Relaxed structures: ZrGeO4

The amount of Si in ZrGeO4 was varied, by putting it in place of one O atom in cells of 24 and 12 atoms. In each cell the atoms and the lattice relaxed.

ZrGeO4 (I41/a), relaxed in HISS+SOC:
{"group": "I4_1/a", "origin": 2, "cell": {"a": 4.845, "c": 10.501}, "sites": [["Ge", "4a", 0, 0.25, 0.125], ["O", "16f", 0.1701, 0.0163, 0.7934], ["Zr", "4b", 0, 0.25, 0.625]]}

Si substituting for O in ZrGeO4 (I41/a), 6.25% Si, relaxed in HSE06:
24
Lattice="-2.3149 2.0614 5.1483 2.1791 -3.1171 5.5896 5.1233 5.7579 -0.554" pbc="T T T"
Zr 4.918 5.591 -0.215
O 1.267 1.047 1.295
O 3.916 4.763 1.518
Zr 4.852 2.915 2.419
Ge 2.547 5.458 2.484
Ge 2.352 0.172 2.57
O 1.921 3.795 2.861
O 3.854 6.648 3.239
O 3.376 1.533 3.283
O 6.355 3.21 3.663
Si 0.424 0.771 4.043
O 4.009 3.735 4.298
Ge 0.351 4.828 4.635
Zr 2.639 2.44 5.079
Ge 4.978 5.007 5.089
O 1.448 4.008 5.734
O 3.548 0.616 5.822
O 3.729 5.902 5.989
O 1.046 -1.497 6.702
O 1.304 1.405 6.671
O 3.621 3.168 6.928
Zr 2.497 -0.12 7.514
O 1.597 0.708 9.168
O 3.685 2.894 9.573

Si substituting for O in ZrGeO4 (I41/a), 6.25% Si, relaxed in PBEsol:
24
Lattice="-2.395 2.0596 5.1191 2.1239 -3.047 5.4721 5.245 5.7484 -0.5739" pbc="T T T"
Zr 5.022 5.585 -0.18
O 1.276 1.05 1.235
O 3.992 4.723 1.545
Zr 4.945 2.896 2.387
Ge 2.599 5.426 2.492
Ge 2.415 0.096 2.56
O 1.905 3.78 2.947
O 3.408 1.556 3.184
O 3.852 6.664 3.242
O 6.459 3.352 3.588
Si 0.326 0.838 3.975
O 4.076 3.743 4.217
Zr 2.633 2.5 4.939
Ge 5.029 5.046 5.012
O 3.585 0.684 5.705
O 1.433 4.026 5.659
O 3.726 5.909 5.913
O 1.271 1.408 6.432
O 0.963 -1.45 6.686
O 3.619 3.19 6.789
Zr 2.499 -0.089 7.308
O 1.483 0.817 8.923
O 3.587 3.035 9.381
Ge 2.467 1.784 10.002

Si substituting for O in ZrGeO4 (I41/a), 6.25% Si, relaxed in r2SCAN:
24
Lattice="-2.3227 2.079 5.1648 2.1835 -3.1068 5.5914 5.1272 5.7569 -0.5416" pbc="T T T"
Zr 4.926 5.597 -0.21
O 1.278 1.051 1.295
O 3.911 4.763 1.525
Zr 4.855 2.914 2.43
Ge 2.545 5.46 2.5
Ge 2.35 0.173 2.581
O 1.931 3.788 2.895
O 3.854 6.661 3.248
O 3.384 1.529 3.293
O 6.382 3.232 3.659
Si 0.419 0.785 4.049
O 4.025 3.745 4.317
Ge 0.337 4.852 4.664
Zr 2.631 2.459 5.086
Ge 4.983 5.027 5.113
O 3.55 0.634 5.843
O 1.441 4.031 5.76
O 3.723 5.92 6.005
O 1.043 -1.485 6.715
O 1.299 1.424 6.694
O 3.621 3.182 6.946
Zr 2.494 -0.106 7.539
O 1.59 0.729 9.203
O 3.677 2.924 9.587

Si substituting for O in ZrGeO4 (I41/a), 6.25% Si, relaxed in HISS+SOC:
24
Lattice="-2.2851 2.0656 5.1403 2.1876 -3.1112 5.5923 5.0573 5.7226 -0.5343" pbc="T T T"
Zr 4.867 5.559 -0.227
O 1.261 1.052 1.313
O 3.866 4.748 1.504
Zr 4.789 2.901 2.421
Ge 2.517 5.441 2.477
Ge 2.322 0.193 2.567
O 1.917 3.781 2.844
O 3.831 6.606 3.231
O 3.35 1.511 3.302
O 6.301 3.168 3.665
Si 0.456 0.74 4.044
O 3.971 3.714 4.311
Ge 0.339 4.823 4.665
Zr 2.611 2.417 5.103
Ge 4.931 4.971 5.102
O 3.515 0.604 5.839
O 1.436 4.006 5.75
O 3.703 5.88 5.988
O 1.065 -1.488 6.676
O 1.295 1.412 6.72
O 3.6 3.152 6.94
Zr 2.48 -0.125 7.55
O 1.623 0.689 9.213
O 3.684 2.861 9.581

Si substituting for O in ZrGeO4 (I41/a), 12.5% Si, relaxed in HSE06:
12
Lattice="0.2711 5.3758 -0.0582 4.627 0.2714 0.094 2.3384 2.8889 -6.8643" pbc="T T T"
Zr 2.406 3.006 -6.088
O 3.441 6.485 -5.912
O 5.83 4.929 -5.593
O 3.446 3.78 -4.518
O 5.822 2.376 -4.235
Zr 2.433 5.657 -4.098
Ge 4.358 2.824 -3.235
O 3.985 6.544 -3.232
O 2.189 4.709 -2.369
Si 3.445 4.3 -1.39
O 1.305 1.17 -0.317
Ge 2.309 2.613 -0.002

Si substituting for O in ZrGeO4 (I41/a), 12.5% Si, relaxed in PBEsol:
12
Lattice="0.2564 5.3715 -0.0517 4.5895 0.2606 0.097 2.3089 2.8735 -6.8512" pbc="T T T"
Zr 2.379 2.987 -6.053
O 3.385 6.458 -5.899
O 5.767 4.906 -5.562
O 3.422 3.778 -4.504
O 5.779 2.361 -4.241
Zr 2.372 5.633 -4.096
Ge 4.325 2.811 -3.193
O 3.946 6.501 -3.199
O 2.117 4.674 -2.364
Si 3.409 4.353 -1.383
O 1.303 1.144 -0.34
Ge 2.302 2.61 -0.025

Si substituting for O in ZrGeO4 (I41/a), 12.5% Si, relaxed in r2SCAN:
12
Lattice="0.2655 5.3927 -0.0682 4.6037 0.2683 0.0851 2.337 2.9084 -6.871" pbc="T T T"
Zr 2.395 3.018 -6.097
O 3.43 6.509 -5.929
O 5.797 4.953 -5.604
O 3.448 3.802 -4.526
O 5.809 2.399 -4.253
Zr 2.412 5.679 -4.109
Ge 4.351 2.84 -3.237
O 3.988 6.564 -3.245
O 2.166 4.721 -2.375
Si 3.425 4.31 -1.397
O 1.287 1.173 -0.339
Ge 2.294 2.618 -0.022

Si substituting for O in ZrGeO4 (I41/a), 12.5% Si, relaxed in HISS+SOC:
12
Lattice="0.2621 5.3592 -0.0658 4.5937 0.2645 0.1031 2.3026 2.8882 -6.8072" pbc="T T T"
Zr 2.359 2.992 -6.055
O 3.401 6.469 -5.862
O 5.768 4.919 -5.541
O 3.406 3.772 -4.48
O 5.77 2.383 -4.189
Zr 2.389 5.639 -4.061
Ge 4.308 2.823 -3.214
O 3.946 6.535 -3.208
O 2.169 4.693 -2.337
Si 3.421 4.254 -1.376
O 1.295 1.178 -0.319
Ge 2.291 2.601 0.004
